Relaxed structures: Sr3V2O7

In Sr3V2O7, a fraction x of the Sr atoms was replaced by Ca. Every composition used one cell of 24 atoms with 6 of these sites, and the atoms and the lattice relaxed.

Sr3V2O7 (I4/mmm), relaxed in r2SCAN:
{"group": "I4/mmm", "cell": {"a": 3.813, "c": 20.245}, "sites": [["O", "2b", 0, 0, 0.5], ["O", "4e", 0, 0, 0.3078], ["O", "8g", 0, 0.5, 0.0948], ["Sr", "2a", 0, 0, 0], ["Sr", "4e", 0, 0, 0.1846], ["V", "4e", 0, 0, 0.405]]}

Sr2CaV2O7 (Amm2), unstable to distortion according to a learned potential, relaxed in PBEsol:
{"group": "Amm2", "cell": {"a": 5.334, "b": 5.334, "c": 19.9}, "sites": [["Ca", "2a", 0, 0, 0.0007], ["Ca", "2b", 0.5, 0, 0.3163], ["O", "2a", 0, 0, 0.3069], ["O", "2a", 0, 0, 0.4995], ["O", "2a", 0, 0, 0.6928], ["O", "2b", 0.5, 0, 0.1971], ["O", "2b", 0.5, 0, 0.8069], ["O", "2b", 0.5, 0, 0.9999], ["O", "8f", 0.2489, 0.2484, 0.0944], ["O", "8f", 0.2505, 0.2496, 0.4045], ["Sr", "2a", 0, 0, 0.1855], ["Sr", "2a", 0, 0, 0.815], ["Sr", "2b", 0.5, 0, 0.4995], ["Sr", "2b", 0.5, 0, 0.6856], ["V", "2a", 0, 0, 0.4043], ["V", "2a", 0, 0, 0.5949], ["V", "2b", 0.5, 0, 0.095], ["V", "2b", 0.5, 0, 0.9044]]}

Sr3Ca3V4O14 (Cmmm), unstable to distortion according to a learned potential, relaxed in PBEsol:
{"group": "Cmmm", "cell": {"a": 5.32, "b": 19.738, "c": 5.32}, "sites": [["Ca", "2c", 0, 0.5, 0.5], ["Ca", "4i", 0, 0.1851, 0], ["O", "2b", 0, 0.5, 0], ["O", "2d", 0, 0, 0.5], ["O", "4i", 0, 0.3025, 0], ["O", "4j", 0, 0.1936, 0.5], ["O", "16r", 0.2498, 0.0961, 0.2493], ["Sr", "2a", 0, 0, 0], ["Sr", "4j", 0, 0.314, 0.5], ["V", "4i", 0, 0.4035, 0], ["V", "4j", 0, 0.0963, 0.5]]}

SrCa5V4O14 (Amm2), unstable to distortion according to a learned potential, relaxed in PBEsol:
{"group": "Amm2", "cell": {"a": 5.288, "b": 5.288, "c": 19.495}, "sites": [["Ca", "2a", 0, 0, 0.0007], ["Ca", "2a", 0, 0, 0.1859], ["Ca", "2a", 0, 0, 0.8148], ["Ca", "2b", 0.5, 0, 0.3148], ["Ca", "2b", 0.5, 0, 0.4991], ["O", "2a", 0, 0, 0.3022], ["O", "2a", 0, 0, 0.4995], ["O", "2a", 0, 0, 0.6977], ["O", "2b", 0.5, 0, 0.0001], ["O", "2b", 0.5, 0, 0.1979], ["O", "2b", 0.5, 0, 0.806], ["O", "8f", 0.2481, 0.2482, 0.0956], ["O", "8f", 0.2499, 0.2496, 0.4034], ["Sr", "2b", 0.5, 0, 0.6865], ["V", "2a", 0, 0, 0.4027], ["V", "2a", 0, 0, 0.5962], ["V", "2b", 0.5, 0, 0.0965], ["V", "2b", 0.5, 0, 0.9034]]}
